Relaxed structures: In2Zn2O5

In In2Zn2O5, every Zn atom was replaced by Mg or Sn. Each began in the structure of In2Zn2O5, and the atoms and the lattice relaxed within its symmetry.

In2Zn2O5 (P-3m1), relaxed in r2SCAN+rVV10 (VASP):
{"group": "P-3m1", "cell": {"a": 3.223, "c": 11.772}, "sites": [["In", "2c", 0, 0, 0.3241], ["O", "1a", 0, 0, 0], ["O", "2d", "1/3", "2/3", 0.1965], ["O", "2d", "1/3", "2/3", 0.604], ["Zn", "2d", "1/3", "2/3", 0.9014]]}

In2Mg2O5 (P-3m1), relaxed in rev-vdW-DF2 (VASP):
{"group": "P-3m1", "cell": {"a": 3.22, "c": 12.026}, "sites": [["In", "2c", 0, 0, 0.322], ["Mg", "2d", "1/3", "2/3", 0.9013], ["O", "1a", 0, 0, 0], ["O", "2d", "1/3", "2/3", 0.1935], ["O", "2d", "1/3", "2/3", 0.6049]]}

In2Sn2O5 (P-3m1), unstable to distortion according to a learned potential, relaxed in rev-vdW-DF2 (VASP):
{"group": "P-3m1", "cell": {"a": 3.418, "c": 13.225}, "sites": [["In", "2c", 0, 0, 0.3485], ["O", "1a", 0, 0, 0], ["O", "2d", "1/3", "2/3", 0.2382], ["O", "2d", "1/3", "2/3", 0.5952], ["Sn", "2d", "1/3", "2/3", 0.8808]]}

In2Sn2O5 (P-3m1), held on the lattice of In2Zn2O5, relaxed in r2SCAN+rVV10 (VASP):
{"group": "P-3m1", "cell": {"a": 3.223, "c": 11.773}, "sites": [["In", "2c", 0, 0, 0.3655], ["O", "1a", 0, 0, 0], ["O", "2d", "1/3", "2/3", 0.2522], ["O", "2d", "1/3", "2/3", 0.5707], ["Sn", "2d", "1/3", "2/3", 0.8743]]}

In2Sn2O5 (P-3m1), held on the lattice of In2Zn2O5, relaxed in rev-vdW-DF2 (VASP):
{"group": "P-3m1", "cell": {"a": 3.248, "c": 11.944}, "sites": [["In", "2c", 0, 0, 0.3645], ["O", "1a", 0, 0, 0], ["O", "2d", "1/3", "2/3", 0.2509], ["O", "2d", "1/3", "2/3", 0.571], ["Sn", "2d", "1/3", "2/3", 0.8749]]}
